Relaxed structures: Ga2AsSb

In Ga2AsSb, one As atom in 7 was replaced by Si, S or Ge. All runs used one cell of 28 atoms, in which the atoms and the lattice relaxed.

Si substituting for As in Ga2AsSb (R3m), 1 in 7, relaxed in PBE:
{"group": "R3", "cell": {"a": 11.136, "c": 20.869}, "sites": [["As", "9b", 0.0488, 0.2386, 0.5416], ["As", "9b", 0.1416, 0.7141, 0.8744], ["Ga", "3a", 0, 0, 0.5053], ["Ga", "3a", 0, 0, 0.9906], ["Ga", "9b", 0.0474, 0.2373, 0.6605], ["Ga", "9b", 0.0475, 0.2384, 0.172], ["Ga", "9b", 0.1432, 0.7155, 0.9932], ["Ga", "9b", 0.1495, 0.713, 0.5064], ["Sb", "3a", 0, 0, 0.3758], ["Sb", "9b", 0.0467, 0.2363, 0.0429], ["Sb", "9b", 0.1418, 0.7146, 0.3766], ["Si", "3a", 0, 0, 0.8754]]}

S substituting for As in Ga2AsSb (R3m), 1 in 7, relaxed in PBE:
{"group": "R3", "cell": {"a": 11.275, "c": 20.623}, "sites": [["As", "9b", 0.046, 0.2382, 0.541], ["As", "9b", 0.1436, 0.7147, 0.8754], ["Ga", "3a", 0, 0, 0.5056], ["Ga", "3a", 0, 0, 0.9936], ["Ga", "9b", 0.0469, 0.2383, 0.6613], ["Ga", "9b", 0.0477, 0.2368, 0.1717], ["Ga", "9b", 0.1399, 0.715, 0.5057], ["Ga", "9b", 0.1422, 0.7128, 0.996], ["S", "3a", 0, 0, 0.8751], ["Sb", "3a", 0, 0, 0.3755], ["Sb", "9b", 0.048, 0.2381, 0.0405], ["Sb", "9b", 0.1442, 0.7132, 0.3751]]}

Ge substituting for As in Ga2AsSb (R3m), 1 in 7, relaxed in PBE:
{"group": "R3", "cell": {"a": 11.162, "c": 20.881}, "sites": [["As", "9b", 0.0481, 0.2377, 0.5418], ["As", "9b", 0.1419, 0.7134, 0.8742], ["Ga", "3a", 0, 0, 0.5054], ["Ga", "3a", 0, 0, 0.9927], ["Ga", "9b", 0.0471, 0.2385, 0.172], ["Ga", "9b", 0.0476, 0.2373, 0.6608], ["Ga", "9b", 0.1435, 0.7154, 0.9931], ["Ga", "9b", 0.1466, 0.7139, 0.506], ["Ge", "3a", 0, 0, 0.8753], ["Sb", "3a", 0, 0, 0.3758], ["Sb", "9b", 0.0471, 0.2374, 0.043], ["Sb", "9b", 0.1415, 0.7148, 0.3762]]}
